Relaxed structures: TiRu2Al

In TiRu2Al, every Ru atom was replaced by Ni, Mo or W. Each began in the structure of TiRu2Al, and the atoms and the lattice relaxed within its symmetry.

TiRu2Al (Fm-3m), relaxed in LDA (VASP):
{"group": "Fm-3m", "cell": {"a": 5.984}, "sites": [["Al", "4a", 0, 0, 0], ["Ru", "8c", 0.25, 0.25, 0.25], ["Ti", "4b", 0, 0, 0.5]]}

TiNi2Al (Fm-3m), relaxed in LDA (VASP):
{"group": "Fm-3m", "cell": {"a": 5.773}, "sites": [["Al", "4a", 0, 0, 0], ["Ni", "8c", 0.25, 0.25, 0.25], ["Ti", "4b", 0, 0, 0.5]]}

TiMo2Al (Fm-3m), unstable to distortion according to a learned potential, relaxed in LDA (VASP):
{"group": "Fm-3m", "cell": {"a": 6.183}, "sites": [["Al", "4a", 0, 0, 0], ["Mo", "8c", 0.25, 0.25, 0.25], ["Ti", "4b", 0, 0, 0.5]]}

TiMo2Al (Fm-3m), unstable to distortion according to a learned potential, relaxed in PBEsol (GPAW):
{"group": "Fm-3m", "cell": {"a": 6.231}, "sites": [["Al", "4a", 0, 0, 0], ["Mo", "8c", 0.25, 0.25, 0.25], ["Ti", "4b", 0, 0, 0.5]]}

TiMo2Al (Fm-3m), unstable to distortion according to a learned potential, relaxed in PBE (CP2K):
{"group": "Fm-3m", "cell": {"a": 6.303}, "sites": [["Al", "4a", 0, 0, 0], ["Mo", "8c", 0.25, 0.25, 0.25], ["Ti", "4b", 0, 0, 0.5]]}

TiW2Al (Fm-3m), unstable to distortion according to a learned potential, relaxed in PBEsol (GPAW):
{"group": "Fm-3m", "cell": {"a": 6.252}, "sites": [["Al", "4a", 0, 0, 0], ["Ti", "4b", 0, 0, 0.5], ["W", "8c", 0.25, 0.25, 0.25]]}

TiW2Al (Fm-3m), unstable to distortion according to a learned potential, relaxed in PBE (CP2K):
{"group": "Fm-3m", "cell": {"a": 6.305}, "sites": [["Al", "4a", 0, 0, 0], ["Ti", "4b", 0, 0, 0.5], ["W", "8c", 0.25, 0.25, 0.25]]}

TiMo2Al (Fm-3m), held on the lattice of TiRu2Al, relaxed in LDA (VASP):
{"group": "Fm-3m", "cell": {"a": 5.984}, "sites": [["Al", "4a", 0, 0, 0], ["Mo", "8c", 0.25, 0.25, 0.25], ["Ti", "4b", 0, 0, 0.5]]}

TiMo2Al (Fm-3m), held on the lattice of TiRu2Al, relaxed in PBEsol (GPAW):
{"group": "Fm-3m", "cell": {"a": 6.032}, "sites": [["Al", "4a", 0, 0, 0], ["Mo", "8c", 0.25, 0.25, 0.25], ["Ti", "4b", 0, 0, 0.5]]}

TiMo2Al (Fm-3m), held on the lattice of TiRu2Al, relaxed in PBE (CP2K):
{"group": "Fm-3m", "cell": {"a": 6.1}, "sites": [["Al", "4a", 0, 0, 0], ["Mo", "8c", 0.25, 0.25, 0.25], ["Ti", "4b", 0, 0, 0.5]]}
